Trigonal Cs2SN2 from first principles

Cs2SN2 was derived from Cs2TeN2 (R-3m) by replacing Te by S.

r2SCAN: meta-GGA DFT (VASP), gave the structure
HSE06: hybrid DFT (VASP), relaxed for itself
PBEsol: plane-wave DFT (Quantum ESPRESSO), relaxed for itself

Computing times, on virtual CPUs of a shared AMD EPYC server
Method | k-points | One run
r2SCAN (VASP) | 5×5×5 | not given
PBEsol (Quantum ESPRESSO) | 5×5×5 | 1.9 min on 1 CPU
MS2 (GPAW) | 5×5×5 | not given
HSE06 (VASP) | 3×3×3 | not given
DD-r2SCANH (VASP) | 3×3×3 | not given
One run is the wall time to compute the 5-atom cell from scratch, at fixed geometry with those k-points, plus any analysis of its bands, orbitals and charges, which differs between methods. One run of DD-r2SCANH (VASP) leaves out the run for its permittivity. Semilocal runs correct the energies, forces and stresses of HSE06 (VASP) for a coarse k-mesh, and a single run's time leaves them out.

The formation energy's elemental references include the S8 molecule. The HSE06 k-mesh is coarse, which can put its gap about 0.05 eV off.

data_Cs2SN2
_symmetry_space_group_name_H-M 'R-3m'
_symmetry_Int_Tables_number 166
_cell_length_a 5.804
_cell_length_b 5.804
_cell_length_c 14.948
_cell_angle_alpha 90
_cell_angle_beta 90
_cell_angle_gamma 120
loop_
_atom_site_label
_atom_site_fract_x
_atom_site_fract_y
_atom_site_fract_z
N1 0 0 0.4626
S1 0 0 0
Cs1 0 0 0.2471

Property | Method and value
Band gap (eV) | r2SCAN gives 1.29, HSE06 gives 2.16, PBEsol gives 1.10
Formation energy (eV/atom) | r2SCAN gives −0.744, HSE06 gives −0.601, PBEsol gives −0.644
Volume per atom (Å³) | r2SCAN gives 29.08, HSE06 gives 29.96, PBEsol gives 27.45
Bulk modulus (GPa) | PBEsol gives 17
Harmonic-mean electron mass (m_e) | r2SCAN gives 1.116, PBEsol gives 0.971
Harmonic-mean hole mass (m_e) | r2SCAN gives 1.88, PBEsol gives 1.75

In r2SCAN the gap is indirect; the valence edge is mainly S p; the conduction edge is mainly N p. BEEF-vdW in the program VASP disagrees on the harmonic-mean electron mass, giving 1.483 m_e.

At 0 K, r2SCAN finds no imaginary vibration at the zone centre.